Computed properties of In2Ga5N7 (I-4m2)

The starting structure is that of GaN (F-43m), with 2/7 of the Ga replaced by In in one ordered arrangement.

VASP relaxed the cell in PBEsol, with PBE PAW potentials (N, Ga_d, In_d), a 520 eV cutoff, Gaussian smearing of 0.02 eV. A copy was also relaxed with the machine-learned potential SevenNet-0+D3(BJ).

Computing times, on virtual CPUs of a shared server
Method | k-points | One run
PBEsol (VASP) | 7×7×7 | 3.4 min on 4 CPUs
SevenNet-0+D3(BJ) | n/a | under 1 s on 1 CPU
One run is the wall time to compute the 14-atom cell from scratch, at fixed geometry with those k-points, plus any analysis of its bands, orbitals and charges, which differs between methods.

data_In2Ga5N7
_symmetry_space_group_name_H-M 'I-4m2'
_symmetry_Int_Tables_number 119
_cell_length_a 3.267
_cell_length_b 3.267
_cell_length_c 32.66
_cell_angle_alpha 90
_cell_angle_beta 90
_cell_angle_gamma 90
loop_
_atom_site_label
_atom_site_fract_x
_atom_site_fract_y
_atom_site_fract_z
N1 0 0.5 0.1833
N2 0.5 0 0.1169
N3 0 0.5 0.0331
N4 0.5 0 0.25
Ga1 0 0 0.2834
Ga2 0 0 0.1499
Ga3 0 0 0
In1 0 0 0.425

In has 4 N at 2.13 Å; Ga has 4 N at 1.96 Å.

At 0 K, SevenNet-0+D3(BJ) finds no imaginary vibration in a supercell of 56 atoms.

Property | PBEsol | SevenNet-0+D3(BJ)
Band gap (eV) | 0.74 | n/a
Formation energy (eV/atom) | −0.413 | −0.405
Volume per atom (Å³) | 12.45 | 12.62
Bulk modulus (GPa) | n/a | 165
Harmonic-mean electron mass (m_e) | 0.096 | n/a
Harmonic-mean hole mass (m_e) | 0.25 | n/a

In PBEsol the gap is direct; the valence edge is mainly N p; the conduction edge is mainly N s and Ga s. The tight-binding model GFN1-xTB disagrees on the volume per atom, giving 13.96 Å³.